Relaxed structures: V5B2Si

The amount of Nb in V5B2Si was varied, by putting it in place of one V atom (14-fold site) in cells of 32 and 16 atoms. In each cell the atoms and the lattice relaxed.

Nb substituting for V (14-fold site) in V5B2Si (I4/mcm), 5% Nb, relaxed in r2SCAN (VASP):
{"group": "C2/m", "cell": {"a": 8.2, "b": 10.742, "c": 8.198, "beta": 90.0}, "sites": [["B", "4i", 0.1342, 0, 0.7486], ["B", "4i", 0.1385, 0.5, 0.2556], ["B", "4i", 0.2446, 0, 0.1388], ["B", "4i", 0.2489, 0, 0.3663], ["Nb", "2b", 0, 0.5, 0], ["Si", "4g", 0, 0.2483, 0], ["Si", "4h", 0, 0.25, 0.5], ["V", "2a", 0, 0, 0], ["V", "2c", 0, 0, 0.5], ["V", "2d", 0, 0.5, 0.5], ["V", "8j", 0.079, 0.137, 0.2515], ["V", "8j", 0.0827, 0.3615, 0.7469], ["V", "8j", 0.2479, 0.1381, 0.9177], ["V", "8j", 0.2494, 0.1375, 0.5793]]}

Nb substituting for V (14-fold site) in V5B2Si (I4/mcm), 5% Nb, relaxed in PBEsol (VASP):
{"group": "C2/m", "cell": {"a": 8.156, "b": 10.693, "c": 8.156, "beta": 90.0}, "sites": [["B", "4i", 0.1338, 0, 0.7486], ["B", "4i", 0.1381, 0.5, 0.2558], ["B", "4i", 0.2444, 0, 0.1384], ["B", "4i", 0.2489, 0, 0.3667], ["Nb", "2b", 0, 0.5, 0], ["Si", "4g", 0, 0.2481, 0], ["Si", "4h", 0, 0.2501, 0.5], ["V", "2a", 0, 0, 0], ["V", "2c", 0, 0, 0.5], ["V", "2d", 0, 0.5, 0.5], ["V", "8j", 0.079, 0.1367, 0.2516], ["V", "8j", 0.0826, 0.3619, 0.7471], ["V", "8j", 0.2481, 0.1376, 0.9178], ["V", "8j", 0.2493, 0.1372, 0.5793]]}

Nb substituting for V (14-fold site) in V5B2Si (I4/mcm), 10% Nb, relaxed in r2SCAN (VASP):
{"group": "I4/m", "cell": {"a": 5.837, "c": 10.774}, "sites": [["B", "8h", 0.108, 0.3833, 0], ["Nb", "2b", 0, 0, 0.5], ["Si", "4e", 0, 0, 0.2485], ["V", "2a", 0, 0, 0], ["V", "16i", 0.1672, 0.6705, 0.1383]]}

Nb substituting for V (14-fold site) in V5B2Si (I4/mcm), 10% Nb, relaxed in PBEsol (VASP):
{"group": "I4/m", "cell": {"a": 5.806, "c": 10.723}, "sites": [["B", "8h", 0.1082, 0.3828, 0], ["Nb", "2b", 0, 0, 0.5], ["Si", "4e", 0, 0, 0.2482], ["V", "2a", 0, 0, 0], ["V", "16i", 0.1676, 0.6704, 0.1379]]}
